Crystal record: Nb5V2CN6 (P3m1)

The starting structure is that of NbN (P-6m2), with 1/7 of the N replaced by C and 2/7 of the Nb replaced by V in one ordered arrangement.

We optimised the atoms and lattice with plane-wave r2SCAN in VASP, keeping the symmetry. We then ran the hybrid HSE06 (VASP) on the result. For comparison we relaxed it with the machine-learned potential MACE-MPA-0.

Computing times, on virtual CPUs of a shared Intel Xeon server
Method | k-points | One run
r2SCAN (VASP) | 12×12×2 | not given
mBEEF (VASP) | 12×12×2 | not given
rSCAN (VASP) | 12×12×2 | not given
HSE06 (VASP) | 12×12×2 | not given
MACE-MPA-0 | n/a | under 1 s on 1 CPU
PBEsol+DMFT (w2dynamics) | 14×14×2 | 39 min on 16 CPUs
One run is the wall time to compute the 14-atom cell from scratch, at fixed geometry with those k-points, plus any analysis of its bands, orbitals and charges, which differs between methods. HSE06 (VASP) takes its exact exchange from every second k-point along each axis. DMFT's k-points and times are for primitive cells, which can have fewer atoms, and one run covers its bands and all the iterations of its loop.

The formation energy's elemental references include diamond-cubic C. HSE06 tends to make a metal's bands too wide and its moments too large, so a GGA is often nearer to measurement. The density of states is a broadened average over interpolated bands, and can be 20% or more from the value at the Fermi level itself. The k-mesh alone can make changes of about 3% in the density of states, so its trend here is hardly resolved.

The crystal is trigonal (P3m1). Its primitive cell in extended XYZ format, in Å:
14
Lattice="2.9164 0 0 -1.4582 2.5257 0 0 0 19.6339" pbc="T T T"
C 0 1.684 13.983
N 0 1.684 0.131
N 0 1.684 3.011
N 0 1.684 5.607
N 0 1.684 8.201
N 0 1.684 11.063
N 0 1.684 16.905
V 1.458 0.842 4.314
V 1.458 0.842 6.907
Nb 1.458 0.842 1.57
Nb 1.458 0.842 9.65
Nb 1.458 0.842 12.553
Nb 1.458 0.842 15.412
Nb 1.458 0.842 18.314

Property | Method and value
Formation energy (eV/atom) | r2SCAN gives −1.174, MACE-MPA-0 gives −0.857
Bulk modulus (GPa) | MACE-MPA-0 gives 322
Density of states within 0.4 eV of E_F (states/eV per atom) | r2SCAN gives 0.30, HSE06 gives 0.20

At 0 K, MACE-MPA-0 finds no imaginary vibration in a supercell of 56 atoms.